Computed properties of Rb4Pt2S2TeSe (Cm)

This crystal was modelled from Cs2PtSSe (Imm2) by replacing 50% of the Se by Te in an ordered pattern, then replacing Cs by Rb.

Method
Structure relaxed by PBEsol in a DFT program. Relaxed separately: the hybrid HSE06 and the hybrid revPBE0+SOC.

Computing times, on virtual CPUs of a shared AMD EPYC server
Method | k-points | One run
PBEsol | 5×5×5 | 89 s on 1 CPU
r2SCAN | 5×5×5 | 1.7 min on 1 CPU
revPBE0+SOC | 3×3×3 | 3 min on 8 CPUs
HSE06 | 5×5×5 | 89 s on 6 CPUs
One run is the wall time to compute the 10-atom cell from scratch, at fixed geometry with those k-points, plus any analysis of its bands, orbitals and charges, which differs between methods. Semilocal runs correct the energies, forces and stresses of revPBE0+SOC for a coarse k-mesh, and a single run's time leaves them out.

The revPBE0+SOC k-mesh misses a band edge, which was reached by a step of 0.36 eV along the PBEsol bands. The formation energy's elemental references include the S8 molecule. revPBE0 is a global hybrid on revPBE. revPBE0 typically makes a semiconductor's gap 0.6 eV too wide.

Properties
Property | PBEsol | HSE06 | revPBE0+SOC
Band gap (eV) | 0.99 | 2.06 | 2.71
Formation energy (eV/atom) | −0.873 | −1.005 | n/a
Volume per atom (Å³) | 28.54 | 29.72 | 30.73
Harmonic-mean hole mass (m_e) | n/a | 0.95 | n/a

In PBEsol the gap is indirect.

Stability
At 0 K, PBEsol finds no imaginary vibration at the zone centre.

Structure
data_Rb4Pt2S2TeSe
_symmetry_space_group_name_H-M 'Cm'
_symmetry_Int_Tables_number 8
_cell_length_a 8.392
_cell_length_b 10.146
_cell_length_c 7.509
_cell_angle_alpha 90
_cell_angle_beta 116.76
_cell_angle_gamma 90
loop_
_atom_site_label
_atom_site_fract_x
_atom_site_fract_y
_atom_site_fract_z
S1 0.7218 0 0.6114
S2 0.7308 0 0.1149
Te1 0.2935 0 0.3943
Se1 0.3111 0 0.9052
Rb1 0.4921 0.3092 0.5023
Rb2 0.4875 0.3025 0.9895
Pt1 0.5306 0 0.2609
Pt2 0.5293 0 0.7679